Relaxed structures: Pb2SO5

A uniaxial stress strained Pb2SO5 along [010]. Positive strain is tensile. The atoms and the rest of the lattice relaxed, so that the only stress is the imposed one.

Pb2SO5 (C2/m), -1% uniaxial strain along [010], relaxed in PBE:
{"group": "C2/m", "cell": {"a": 14.046, "b": 5.749, "c": 7.213, "beta": 114.61}, "sites": [["O", "4g", 0, 0.2524, 0], ["O", "4i", 0.1138, 0, 0.4305], ["O", "4i", 0.2118, 0.5, 0.2807], ["O", "8j", 0.1441, 0.2125, 0.7459], ["Pb", "4i", 0.027, 0.5, 0.2696], ["Pb", "4i", 0.1449, 0, 0.0956], ["S", "4i", 0.1719, 0, 0.6577]]}

Pb2SO5 (C2/m), -2% uniaxial strain along [010], relaxed in PBE:
{"group": "C2/m", "cell": {"a": 14.085, "b": 5.691, "c": 7.223, "beta": 114.55}, "sites": [["O", "4g", 0, 0.2522, 0], ["O", "4i", 0.1138, 0, 0.4312], ["O", "4i", 0.2125, 0.5, 0.2804], ["O", "8j", 0.1437, 0.2146, 0.7461], ["Pb", "4i", 0.0269, 0.5, 0.2703], ["Pb", "4i", 0.145, 0, 0.0959], ["S", "4i", 0.1716, 0, 0.6581]]}

Pb2SO5 (C2/m), -3% uniaxial strain along [010], relaxed in PBE:
{"group": "C2/m", "cell": {"a": 14.125, "b": 5.633, "c": 7.232, "beta": 114.48}, "sites": [["O", "4g", 0, 0.252, 0], ["O", "4i", 0.1137, 0, 0.432], ["O", "4i", 0.2131, 0.5, 0.2805], ["O", "8j", 0.1435, 0.2167, 0.7464], ["Pb", "4i", 0.0267, 0.5, 0.271], ["Pb", "4i", 0.1451, 0, 0.0962], ["S", "4i", 0.1713, 0, 0.6585]]}

Pb2SO5 (C2/m), -3% uniaxial strain along [010], other dimensions held, relaxed in PBE:
{"group": "C2/m", "cell": {"a": 14.011, "b": 5.633, "c": 7.203, "beta": 114.67}, "sites": [["O", "4g", 0, 0.2523, 0], ["O", "4i", 0.1106, 0, 0.4306], ["O", "4i", 0.2133, 0.5, 0.2843], ["O", "8j", 0.1437, 0.2167, 0.7478], ["Pb", "4i", 0.0259, 0.5, 0.2717], ["Pb", "4i", 0.1459, 0, 0.0992], ["S", "4i", 0.1706, 0, 0.6579]]}
